Relaxed structures: CrWN2

In CrWN2, every W atom was replaced by Ti or Nb. Each began in the structure of CrWN2, and the atoms and the lattice relaxed within its symmetry.

CrWN2 (Cm), spin-polarized, relaxed in PBEsol (VASP):
{"group": "Cm", "cell": {"a": 4.918, "b": 2.879, "c": 5.512, "beta": 107.02}, "sites": [["Cr", "2a", 0.0026, 0, 0.0013], ["N", "2a", 0.0823, 0.5, 0.7543], ["N", "2a", 0.4157, 0, 0.2459], ["W", "2a", 0.3329, 0.5, 0.499]]}

CrTiN2 (Pm), held on the lattice of CrWN2, spin-polarized, relaxed in PBEsol (VASP):
{"group": "Pm", "cell": {"a": 4.917, "b": 2.879, "c": 5.513, "beta": 107.02}, "sites": [["Cr", "1a", 0, 0, 0.9911], ["Cr", "1b", 0.4991, 0.5, 0.9911], ["N", "1a", 0.4157, 0, 0.241], ["N", "1a", 0.5864, 0, 0.7653], ["N", "1b", 0.0863, 0.5, 0.765], ["N", "1b", 0.9157, 0.5, 0.2408], ["Ti", "1a", 0.1649, 0, 0.5022], ["Ti", "1b", 0.665, 0.5, 0.5024]]}
